Relaxed structures: InAl3B2As6

In InAl3B2As6, one Al atom in 6 (site 2 of 3) was replaced by Ga or Pb. All runs used one cell of 24 atoms, in which the atoms and the lattice relaxed.

InAl3B2As6 (P1), relaxed in r2SCAN:
24
Lattice="0.0003 7.7163 0.0002 2.229 -3.8583 -6.3079 -10.2043 -1.9294 -0.0614" pbc="T T T"
Al -7.869 -1.93 -6.317
Al -7.869 1.928 -6.317
As -4.845 -0.001 -4.087
As -4.844 3.857 -4.087
As -0.982 -1.927 -4.008
As -0.981 1.931 -4.008
As -7.735 -1.93 -3.912
As -7.735 1.928 -3.912
B -5.788 -1.93 -3.233
Al -8.954 -0.001 -3.174
In -2.412 0.002 -3.216
B -5.788 1.928 -3.233
Al -8.953 3.858 -3.174
In -2.412 3.86 -3.215
As -5.869 1.928 -0.888
As -5.869 5.786 -0.888
As -8.865 -0.001 -0.773
As -8.865 3.858 -0.773
As -2.228 0 -0.682
As -2.228 3.858 -0.682
B -6.899 -0.001 -0.076
Al -3.498 1.929 -0.056
B -6.899 3.857 -0.076
Al -3.498 5.787 -0.056

InAl3B2As6 (P1), relaxed in PBEsol:
24
Lattice="0.0003 7.6704 0.0004 2.2163 -3.8354 -6.2783 -10.2021 -1.918 -0.0808" pbc="T T T"
Al -7.882 -1.919 -6.304
Al -7.882 1.917 -6.303
As -4.857 -0.001 -4.082
As -4.857 3.834 -4.082
As -0.985 -1.915 -4.001
As -0.985 1.92 -4.001
As -7.723 -1.919 -3.904
As -7.723 1.916 -3.903
B -5.78 -1.919 -3.225
Al -8.959 -0.001 -3.175
In -2.43 0.003 -3.21
B -5.78 1.916 -3.225
Al -8.959 3.834 -3.174
In -2.43 3.838 -3.21
As -5.885 1.916 -0.903
As -5.885 5.751 -0.903
As -8.85 -0.001 -0.778
As -8.85 3.834 -0.778
As -2.228 0 -0.684
As -2.227 3.835 -0.684
B -6.888 -0.001 -0.087
Al -3.52 1.917 -0.075
B -6.888 3.834 -0.086
Al -3.52 5.753 -0.074

Ga substituting for Al (site 2 of 3) in InAl3B2As6 (P1), 1 in 6, relaxed in r2SCAN:
24
Lattice="0.0003 7.7125 0.0002 2.2322 -3.8563 -6.3111 -10.2006 -1.9285 -0.0548" pbc="T T T"
Al -7.862 -1.926 -6.313
Al -7.864 1.925 -6.314
As -4.837 -0.002 -4.084
As -4.838 3.856 -4.085
As -0.976 -1.926 -4.009
As -0.985 1.93 -4.007
As -7.726 -1.929 -3.907
As -7.728 1.927 -3.909
B -5.778 -1.929 -3.232
Al -8.948 -0.001 -3.175
In -2.407 -0.001 -3.213
B -5.782 1.927 -3.23
Al -8.946 3.855 -3.169
In -2.408 3.86 -3.214
As -5.866 1.927 -0.882
As -5.866 5.783 -0.884
As -8.864 -0.002 -0.771
As -8.858 3.856 -0.767
As -2.231 0.001 -0.683
As -2.23 3.856 -0.683
B -6.896 0.002 -0.07
Al -3.498 1.929 -0.051
B -6.892 3.853 -0.068
Ga -3.512 5.784 -0.056

Ga substituting for Al (site 2 of 3) in InAl3B2As6 (P1), 1 in 6, relaxed in PBEsol:
24
Lattice="0.0003 7.6673 0.0003 2.221 -3.8338 -6.2827 -10.196 -1.9172 -0.0711" pbc="T T T"
Al -7.871 -1.915 -6.298
Al -7.874 1.914 -6.299
As -4.847 -0.002 -4.078
As -4.849 3.833 -4.079
As -0.98 -1.915 -4
As -0.989 1.919 -4.001
As -7.711 -1.918 -3.897
As -7.713 1.916 -3.899
B -5.767 -1.918 -3.221
Al -8.952 -0.001 -3.175
In -2.423 0 -3.206
B -5.772 1.916 -3.22
Al -8.948 3.833 -3.167
In -2.424 3.837 -3.207
As -5.88 1.916 -0.896
As -5.877 5.749 -0.896
As -8.847 -0.002 -0.775
As -8.84 3.834 -0.77
As -2.232 -0.001 -0.684
As -2.229 3.835 -0.684
B -6.883 0.001 -0.079
Al -3.519 1.918 -0.068
B -6.879 3.831 -0.077
Ga -3.532 5.75 -0.073

Pb substituting for Al (site 2 of 3) in InAl3B2As6 (P1), 1 in 6, relaxed in r2SCAN:
24
Lattice="0.0458 7.8072 0.0131 2.2522 -3.9012 -6.2837 -10.4222 -2.0135 -0.0613" pbc="T T T"
B -4.814 -3.95 -6.303
Al -8.007 -2.029 -6.278
B -4.854 -0.06 -6.278
Al -1.407 -1.965 -6.179
Al -7.932 1.959 -6.246
As -0.878 1.943 -4.162
As -4.986 -0.041 -3.993
As -4.951 3.834 -3.992
As -7.93 -2.015 -3.88
As -1.092 -1.976 -3.824
As -7.874 1.914 -3.839
In -2.451 0.123 -3.298
In -2.434 3.753 -3.272
Al -9.12 -0.043 -3.166
B -5.999 -2.039 -3.138
B -5.913 1.902 -3.145
Al -9.137 3.853 -3.138
As -8.991 -0.026 -0.751
As -2.06 0.381 -0.759
As -6.015 1.895 -0.811
As -6.155 5.762 -0.838
As -2.093 3.531 -0.736
As -9.067 3.85 -0.727
Pb -3.404 5.874 -0.537

Pb substituting for Al (site 2 of 3) in InAl3B2As6 (P1), 1 in 6, relaxed in PBEsol:
24
Lattice="0.0461 7.7398 0.0136 2.2283 -3.8678 -6.224 -10.4015 -1.9966 -0.0927" pbc="T T T"
B -4.818 -3.921 -6.253
Al -8.019 -2.001 -6.251
B -4.857 -0.059 -6.226
Al -7.958 1.936 -6.201
Al -1.505 -1.956 -6.042
As -0.835 1.93 -4.263
As -4.993 -0.04 -3.962
As -4.959 3.797 -3.965
As -7.898 -1.988 -3.861
As -7.857 1.89 -3.803
As -1.126 -1.964 -3.694
In -2.451 0.188 -3.319
In -2.439 3.646 -3.274
Al -9.129 -0.049 -3.155
B -5.975 -2.016 -3.114
B -5.901 1.887 -3.123
Al -9.124 3.828 -3.146
As -2.068 0.463 -0.771
As -6.043 1.879 -0.805
As -6.127 5.718 -0.836
As -8.973 -0.034 -0.75
As -2.096 3.412 -0.732
As -9.034 3.828 -0.744
Pb -3.361 5.82 -0.716
